Relaxed structures: Hf3TaSi8

One point defect at a time was put into Hf3TaSi8: Si vacancy (next to 4 Hf, 9 Si and 1 Ta); Hf vacancy (next to 2 Hf, 10 Si and 2 Ta); Ta-on-Hf antisite (next to 4 Hf and 10 Si). The perfect cell has 24 atoms. Its lattice was held, and the atoms relaxed.

A neutral Si vacancy (next to 4 Hf, 9 Si and 1 Ta) in Hf3TaSi8 (C222), 24-atom cell, relaxed in r2SCAN (VASP):
23
Lattice="4.2558 4.3939 4.9822 -4.2558 -4.3939 4.9822 4.2558 -4.3939 -4.9822" pbc="T T T"
Hf 2.08 -6.554 -1.299
Si 3.401 -2.282 -1.268
Si 2.91 -4.385 -0.071
Hf 0.005 -4.372 0.028
Si 7.166 -0.009 0.071
Si 5.076 -2.31 1.205
Si 0.827 -6.617 1.251
Hf 2.152 -2.182 1.26
Si -0.855 -2.112 1.268
Si -1.374 -4.394 2.491
Si 1.365 -4.394 2.491
Ta 4.217 -4.394 2.491
Ta 0.077 0 2.491
Si 2.969 0 2.491
Si 0.827 -2.171 3.731
Si 3.482 -2.204 3.748
Hf 2.152 2.182 3.722
Si 5.076 2.31 3.778
Si -2.958 -4.369 4.976
Hf 0.005 -4.416 4.955
Si 1.298 -0.025 4.989
Si -0.774 -2.19 6.217
Hf 2.08 -2.234 6.282

A neutral Si vacancy (next to 4 Hf, 9 Si and 1 Ta) in Hf3TaSi8 (C222), 24-atom cell, relaxed in PBE (VASP):
23
Lattice="4.2685 4.4214 5.0076 -4.2685 -4.4214 5.0076 4.2685 -4.4214 -5.0076" pbc="T T T"
Hf 2.085 -6.589 -1.31
Si 3.427 -2.29 -1.272
Si 2.914 -4.408 -0.073
Hf 0.005 -4.401 0.024
Si 7.183 -0.013 0.073
Si 5.086 -2.315 1.217
Si 0.821 -6.659 1.256
Hf 2.156 -2.195 1.266
Si -0.842 -2.131 1.272
Si -1.389 -4.421 2.504
Si 1.377 -4.421 2.504
Ta 4.23 -4.421 2.504
Ta 0.077 0 2.504
Si 2.976 0 2.504
Hf 2.156 2.195 3.742
Si 0.821 -2.184 3.751
Si 3.492 -2.224 3.77
Si 5.086 2.315 3.791
Si -2.959 -4.398 4.997
Hf 0.005 -4.442 4.983
Si 1.309 -0.024 5.018
Si -0.776 -2.198 6.245
Hf 2.085 -2.254 6.317

A neutral Hf vacancy (next to 2 Hf, 10 Si and 2 Ta) in Hf3TaSi8 (C222), 24-atom cell, relaxed in r2SCAN (VASP):
23
Lattice="4.2558 4.3939 4.9822 -4.2558 -4.3939 4.9822 4.2558 -4.3939 -4.9822" pbc="T T T"
Ta 4.213 -4.43 -2.539
Si 3.406 -2.233 -1.261
Hf 0.054 -4.423 0.037
Si 3.001 -4.376 -0.007
Si 1.254 -0.017 -0.007
Hf 4.201 0.029 0.037
Si -0.824 -2.189 1.235
Si 5.08 -2.205 1.235
Si 0.808 -6.662 1.315
Hf 2.128 -2.197 1.266
Si -1.332 -4.403 2.488
Si 5.588 0.009 2.488
Si 1.505 -4.528 2.601
Si 2.751 0.134 2.601
Hf -2.128 -2.197 3.743
Si 0.812 -2.155 3.736
Si 3.443 -2.239 3.736
Si 5.105 2.233 3.721
Si 2.85 -4.459 4.85
Si 1.406 0.065 4.85
Hf 2.128 -2.197 6.208
Si -0.808 -2.126 6.297
Ta 0.043 0.036 7.425

A neutral Hf vacancy (next to 2 Hf, 10 Si and 2 Ta) in Hf3TaSi8 (C222), 24-atom cell, relaxed in PBE (VASP):
23
Lattice="4.2685 4.4214 5.0076 -4.2685 -4.4214 5.0076 4.2685 -4.4214 -5.0076" pbc="T T T"
Ta 4.225 -4.457 -2.55
Si 3.43 -2.248 -1.266
Hf 0.055 -4.451 0.036
Si 3.002 -4.405 -0.005
Si 1.267 -0.016 -0.005
Hf 4.214 0.03 0.036
Si -0.819 -2.201 1.236
Si 5.087 -2.221 1.236
Si 0.804 -6.701 1.322
Hf 2.134 -2.211 1.276
Si -1.342 -4.43 2.499
Si 5.611 0.009 2.499
Si 1.504 -4.558 2.614
Si 2.765 0.136 2.614
Si 5.107 2.248 3.741
Si 3.46 -2.253 3.755
Hf -2.134 -2.211 3.761
Si 0.809 -2.169 3.755
Si 2.858 -4.493 4.876
Si 1.411 0.071 4.876
Hf 2.134 -2.211 6.238
Si -0.804 -2.142 6.33
Ta 0.043 0.036 7.465

A neutral Ta-on-Hf antisite (next to 4 Hf and 10 Si) in Hf3TaSi8 (C222), 24-atom cell, relaxed in r2SCAN (VASP):
{"group": "I222", "cell": {"a": 8.512, "b": 8.788, "c": 9.964}, "sites": [["Hf", "2d", 0, 0.5, 0], ["Hf", "8k", 0.2484, 0.2511, 0.8748], ["Si", "4e", 0.1568, 0, 0], ["Si", "4f", 0.1527, 0, 0.5], ["Si", "8k", 0.0968, 0.2466, 0.1262], ["Si", "8k", 0.0968, 0.2498, 0.6242], ["Si", "8k", 0.1563, 0.499, 0.2526], ["Ta", "2b", 0, 0.5, 0.5], ["Ta", "4i", 0, 0, 0.2508]]}

A neutral Ta-on-Hf antisite (next to 4 Hf and 10 Si) in Hf3TaSi8 (C222), 24-atom cell, relaxed in PBE (VASP):
{"group": "I222", "cell": {"a": 8.537, "b": 8.843, "c": 10.015}, "sites": [["Hf", "2d", 0, 0.5, 0], ["Hf", "8k", 0.2484, 0.2511, 0.8748], ["Si", "4e", 0.1575, 0, 0], ["Si", "4f", 0.1534, 0, 0.5], ["Si", "8k", 0.0959, 0.2499, 0.6243], ["Si", "8k", 0.0959, 0.2466, 0.1262], ["Si", "8k", 0.1572, 0.499, 0.2525], ["Ta", "2b", 0, 0.5, 0.5], ["Ta", "4i", 0, 0, 0.2508]]}
